Crystal record: Nb3Mo5 (Cmmm)

This crystal was derived from Ta3Mo5 (Cmmm) by replacing Ta by Nb.

r2SCAN: meta-GGA DFT, gave the structure
HSE06: hybrid DFT, relaxed for itself
PBEsol: plane-wave DFT, relaxed for itself

Computing times, on virtual CPUs of a shared AMD EPYC server
Method | k-points | One run
r2SCAN | 8×8×9 | 88 s on 1 CPU
PBEsol | 8×8×9 | 45 s on 1 CPU
r2SCAN+SOC | 8×8×9 | 76 s on 4 CPUs
HSE06 | 7×7×7 | 51 s on 8 CPUs
One run is the wall time to compute the 8-atom cell from scratch, at fixed geometry with those k-points, plus any analysis of its bands, orbitals and charges, which differs between methods.

The resistivity is only the part that phonons cause in a perfect, ordered crystal, by the Boltzmann equation with harmonic phonons and no thermal expansion. In tests, half of 74 compounds measured 1.1 to 2 times r2SCAN's value, or 1.2 to 2.1 times PBEsol's, in part from their defects. A quarter measured more, carbides often several times as much, and a few about a third less than was computed. The mean over directions is the inverse of the mean conductivity, and is near a polycrystal's value. HSE06 tends to make a metal's bands too wide and its moments too large, so a GGA is often nearer to measurement.

data_Nb3Mo5
_symmetry_space_group_name_H-M 'Cmmm'
_symmetry_Int_Tables_number 65
_cell_length_a 6.403
_cell_length_b 9.065
_cell_length_c 4.526
_cell_angle_alpha 90
_cell_angle_beta 90
_cell_angle_gamma 90
loop_
_atom_site_label
_atom_site_fract_x
_atom_site_fract_y
_atom_site_fract_z
Mo1 0 0.5 0
Mo2 0.25 0.25 0
Mo3 0.2528 0 0.5
Nb1 0 0 0
Nb2 0 0.25 0.5

Method | Formation energy (eV/atom) | Volume per atom (Å³) | Resistivity from phonons at 300 K (mean over directions), in μΩ cm | Bulk modulus (GPa)
r2SCAN | −0.115 | 16.42 | 4.67 | n/a
HSE06 | −0.126 | 16.16 | n/a | n/a
PBEsol | −0.109 | 16.06 | 4.44 | 243

It has no band gap in r2SCAN, and the states at the Fermi level are mainly Mo d and Nb d. It has none in HSE06 either. The machine-learned potential PET-MAD-S 1.6 disagrees on the bulk modulus, giving 155 GPa.

At 0 K, r2SCAN finds no imaginary vibration in a supercell of 96 atoms.